Relaxed structures: Ir7In

In Ir7In, every In atom was replaced by Sn, Hg or Pb. Each began in the structure of Ir7In, and the atoms and the lattice relaxed within its symmetry.

Ir7In (Fm-3m), relaxed in SG4 (VASP):
{"group": "Fm-3m", "cell": {"a": 7.753}, "sites": [["In", "4b", 0, 0, 0.5], ["Ir", "4a", 0, 0, 0], ["Ir", "24d", 0, 0.25, 0.25]]}

Ir7Sn (Fm-3m), relaxed in SG4 (VASP):
{"group": "Fm-3m", "cell": {"a": 7.76}, "sites": [["Ir", "4a", 0, 0, 0], ["Ir", "24d", 0, 0.25, 0.25], ["Sn", "4b", 0, 0, 0.5]]}

Ir7Hg (Fm-3m), relaxed in PBEsol (VASP):
{"group": "Fm-3m", "cell": {"a": 7.777}, "sites": [["Hg", "4b", 0, 0, 0.5], ["Ir", "4a", 0, 0, 0], ["Ir", "24d", 0, 0.25, 0.25]]}

Ir7Hg (Fm-3m), relaxed in SG4 (VASP):
{"group": "Fm-3m", "cell": {"a": 7.77}, "sites": [["Hg", "4b", 0, 0, 0.5], ["Ir", "4a", 0, 0, 0], ["Ir", "24d", 0, 0.25, 0.25]]}

Ir7Pb (Fm-3m), relaxed in PBEsol (VASP):
{"group": "Fm-3m", "cell": {"a": 7.822}, "sites": [["Ir", "4a", 0, 0, 0], ["Ir", "24d", 0, 0.25, 0.25], ["Pb", "4b", 0, 0, 0.5]]}

Ir7Pb (Fm-3m), relaxed in SG4 (VASP):
{"group": "Fm-3m", "cell": {"a": 7.814}, "sites": [["Ir", "4a", 0, 0, 0], ["Ir", "24d", 0, 0.25, 0.25], ["Pb", "4b", 0, 0, 0.5]]}

Ir7Pb (Fm-3m), relaxed in LDA (SIESTA):
{"group": "Fm-3m", "cell": {"a": 7.789}, "sites": [["Ir", "4a", 0, 0, 0], ["Ir", "24d", 0, 0.25, 0.25], ["Pb", "4b", 0, 0, 0.5]]}

Ir7Hg (Fm-3m), held on the lattice of Ir7In, relaxed in r2SCAN (VASP):
{"group": "Fm-3m", "cell": {"a": 7.799}, "sites": [["Hg", "4b", 0, 0, 0.5], ["Ir", "4a", 0, 0, 0], ["Ir", "24d", 0, 0.25, 0.25]]}

Ir7Hg (Fm-3m), held on the lattice of Ir7In, relaxed in PBEsol (VASP):
{"group": "Fm-3m", "cell": {"a": 7.759}, "sites": [["Hg", "4b", 0, 0, 0.5], ["Ir", "4a", 0, 0, 0], ["Ir", "24d", 0, 0.25, 0.25]]}

Ir7Hg (Fm-3m), held on the lattice of Ir7In, relaxed in SG4 (VASP):
{"group": "Fm-3m", "cell": {"a": 7.753}, "sites": [["Hg", "4b", 0, 0, 0.5], ["Ir", "4a", 0, 0, 0], ["Ir", "24d", 0, 0.25, 0.25]]}
